Ca2BiTaO6 (Amm2)

Ca2BiTaO6 was built from Ba2BiTaO6 (Amm2; itself made from BaTiO3 by substitution) by replacing Ba by Ca.

How was it computed?
VASP relaxed the cell in r2SCAN, with PBE PAW potentials (O, Ca_sv, Ta_pv, Bi_d), a 520 eV cutoff, Gaussian smearing of 0.02 eV. That geometry also served for the hybrid HSE06@PBE (GPAW). A copy was also relaxed with PBEsol (VASP).

Computing times, on virtual CPUs of a shared Intel Xeon server
Method | k-points | One run
r2SCAN (VASP) | 3×6×6 | not given
r2SCAN (GPAW) | 3×6×6 | 23 min on 8 CPUs
PBEsol (VASP) | 3×6×6 | not given
rSCAN (VASP) | 3×6×6 | not given
HSE06@PBE (GPAW) | 2×4×4 | 3.5 min on 8 CPUs
One run is the wall time to compute the 10-atom cell from scratch, at fixed geometry with those k-points, plus any analysis of its bands, orbitals and charges, which differs between methods.

An atom moved by 1.5 Å as the cell relaxed, so its bonds may not be those that it was built with. The cell's proportions changed by 68% as it relaxed. Spin-orbit coupling is left out of the properties listed below, though the crystal holds Bi.

What does the calculation predict?
Property | Method and value
Band gap (eV) | r2SCAN gives 3.48, HSE06@PBE gives 4.27, PBEsol gives 3.18
Formation energy (eV/atom) | r2SCAN gives −2.643, PBEsol gives −2.496
Volume per atom (Å³) | r2SCAN gives 21.16, PBEsol gives 20.99
Harmonic-mean electron mass (m_e) | r2SCAN gives 0.842
Harmonic-mean hole mass (m_e) | PBEsol gives 1.57

In r2SCAN the gap is indirect; the valence edge is mainly O p. Local-orbital PBEsol in the program SIESTA disagrees on the harmonic-mean electron mass, giving 1.299 m_e.

What is known of its stability?
At 0 K, the machine-learned potential MACE-MPA-0+D3(BJ) finds it unstable, with imaginary vibration at the zone centre (down to 45i cm⁻¹).

Where are the atoms?
The crystal is orthorhombic, Amm2 (No. 38), with a = 7.444 Å, b = 5.979 Å, c = 9.510 Å. Its sites are O 4d (0, 0.242, 0.156), 4c (0.201, 0, 0.433), 4e (1/2, 0.238, 0.163); Ca 4c (0.254, 0, 0.193); Ta 2a (0, 0, 0.548); Bi 2b (1/2, 0, 0.522).